Relaxed structures: Sr2BiNbO6

In Sr2BiNbO6, every Bi atom was replaced by Sc or La. Each began in the structure of Sr2BiNbO6, and the atoms and the lattice relaxed within its symmetry.

Sr2ScNbO6 (Amm2), unstable to distortion according to a learned potential, relaxed in PBE (CP2K):
{"group": "Amm2", "cell": {"a": 8.176, "b": 5.801, "c": 5.832}, "sites": [["Nb", "2a", 0, 0, 0.5207], ["O", "4c", 0.2366, 0, 0.4768], ["O", "4d", 0, 0.2494, 0.7351], ["O", "4e", 0.5, 0.2496, 0.7453], ["Sc", "2b", 0.5, 0, 0.4984], ["Sr", "4c", 0.2777, 0, 0.0131]]}

Sr2LaNbO6 (Amm2), unstable to distortion according to a learned potential, relaxed in PBE (SIESTA):
{"group": "Amm2", "cell": {"a": 8.173, "b": 6.353, "c": 7.073}, "sites": [["La", "2b", 0.5, 0, 0.5103], ["Nb", "2a", 0, 0, 0.5495], ["O", "4c", 0.211, 0, 0.44], ["O", "4d", 0, 0.241, 0.6981], ["O", "4e", 0.5, 0.2176, 0.2109], ["Sr", "4c", 0.258, 0, 0.101]]}
